CaSbO3 (C2/m)

This crystal was derived from BaBiO3 (C2/m) by replacing Bi by Sb, then replacing Ba by Ca.

PBEsol: plane-wave DFT (VASP), gave the structure
HSE06: hybrid DFT (VASP), relaxed for itself
MACE-MPA-0: machine-learned potential, relaxed for itself

Computing times, on virtual CPUs of a shared Intel Xeon server
Method | k-points | One run
PBEsol (VASP) | 5×5×5 | 2.6 min on 1 CPU
r2SCAN (VASP) | 5×5×5 | 4.1 min on 2 CPUs
M11-L (VASP) | 5×5×5 | 20 min on 2 CPUs
Hartree-Fock (VASP) | 3×3×3 | 7.1 min on 12 CPUs
HSE06 (VASP) | 3×3×3 | 5.3 min on 16 CPUs
MACE-MPA-0 | n/a | under 1 s on 1 CPU
One run is the wall time to compute the 10-atom cell from scratch, at fixed geometry with those k-points, plus any analysis of its bands, orbitals and charges, which differs between methods. Semilocal runs correct the energies, forces and stresses of HSE06 (VASP) for a coarse k-mesh, and a single run's time leaves them out.

A machine-learned potential finds that this structure, once disturbed, distorts and gains at least 19 meV per atom. Spin-orbit coupling is left out of the properties listed below, though the crystal holds Sb. The HSE06 k-mesh is coarse, which can put its gap about 0.05 eV off.

The crystal is monoclinic (C2/m). Its primitive cell in POSCAR format:
CaSbO3
1.0
4.9231 -2.8903 0.0594
4.9231 2.8903 0.0594
-3.2648 0 4.7013
O Ca Sb
6 2 2
Direct
0.27 0.27 0.1431
0.73 0.73 0.8569
0.8137 0.3311 0.3397
0.1863 0.6689 0.6603
0.6689 0.1863 0.6603
0.3311 0.8137 0.3397
0.2473 0.2473 0.7179
0.7527 0.7527 0.2821
0 0 0
0.5 0.5 0.5

Band gap (eV): PBEsol gives 1.11, HSE06 gives 2.17
Formation energy (eV/atom): PBEsol gives −2.133, HSE06 gives −2.043, MACE-MPA-0 gives −2.175
Volume per atom (Å³): PBEsol gives 13.49, HSE06 gives 13.52, MACE-MPA-0 gives 13.98
Bulk modulus (GPa): PBEsol gives 141, MACE-MPA-0 gives 122

In PBEsol the gap is indirect; the valence edge is mainly O p and Sb s; the conduction edge is mainly O p, Sb s and Sb p. Hartree-Fock typically makes a semiconductor's gap 5.9 eV too wide. Hartree-Fock in the program VASP disagrees on the band gap, giving 8.27 eV.

At 0 K, PBEsol finds a vibration that is very soft or unstable, though r2SCAN in the program VASP finds no imaginary vibration at the zone centre.